Ta5Nb5Mn2 (Pmm2)

This crystal was derived from Nb5Mn (Cmmm) by making a 1 + 1 superlattice of Nb and Ta (100) planes ({110} on the underlying cubic axes), then rearranging the Ta and Nb atoms into a pattern of space group Pmm2.

The geometry is from r2SCAN (VASP, 500 eV cutoff) under symmetry constraints. Values from PBEsol (GPAW) and the machine-learned potential MACE-MPA-0 follow a separate relaxation.

Computing times, on virtual CPUs of a shared Intel Xeon server
Method | k-points | One run
r2SCAN (VASP) | 9×7×2 | not given
r2SCAN (GPAW) | 9×7×2 | 5 min on 8 CPUs
PBEsol (GPAW) | 9×7×2 | 2.7 min on 8 CPUs
OFR2 (VASP) | 9×7×2 | not given
rSCAN (VASP) | 9×7×2 | not given
MACE-MPA-0 | n/a | under 1 s on 1 CPU
One run is the wall time to compute the 12-atom cell from scratch, at fixed geometry with those k-points, plus any analysis of its bands, orbitals and charges, which differs between methods.

The properties listed below are for a state with no moment on Mn. The formation energy's elemental references include antiferromagnetic fcc Mn. The density of states is a broadened average over interpolated bands, and can be 20% or more from the value at the Fermi level itself. The k-mesh alone can make changes of about 3% in the density of states, so its trend here is hardly resolved.

data_Ta5Nb5Mn2
_symmetry_space_group_name_H-M 'Pmm2'
_symmetry_Int_Tables_number 25
_cell_length_a 3.222
_cell_length_b 4.668
_cell_length_c 13.401
_cell_angle_alpha 90
_cell_angle_beta 90
_cell_angle_gamma 90
loop_
_atom_site_label
_atom_site_fract_x
_atom_site_fract_y
_atom_site_fract_z
Mn1 0.5 0 0.5004
Mn2 0.5 0.5 0.0003
Nb1 0 0 0.9999
Nb2 0 0.5 0.4991
Ta1 0 0 0.3456
Nb3 0 0.5 0.8447
Ta2 0 0 0.6541
Nb4 0 0.5 0.1564
Ta3 0.5 0 0.1667
Ta4 0.5 0.5 0.6674
Ta5 0.5 0 0.8322
Nb5 0.5 0.5 0.3332

Method | Formation energy (eV/atom) | Volume per atom (Å³) | Bulk modulus (GPa) | Density of states within 0.4 eV of E_F (states/eV per atom)
r2SCAN | 0.061 | 16.79 | n/a | 0.97
PBEsol | −0.011 | 16.37 | n/a | 1.02
MACE-MPA-0 | −0.023 | 17.02 | 192 | n/a

It has no band gap in r2SCAN, and the states at the Fermi level are mainly Ta d and Nb d.

At 0 K, MACE-MPA-0 finds no imaginary vibration in a supercell of 48 atoms. In r2SCAN another ordering, of space group Pmm2, lies 9 meV/atom lower.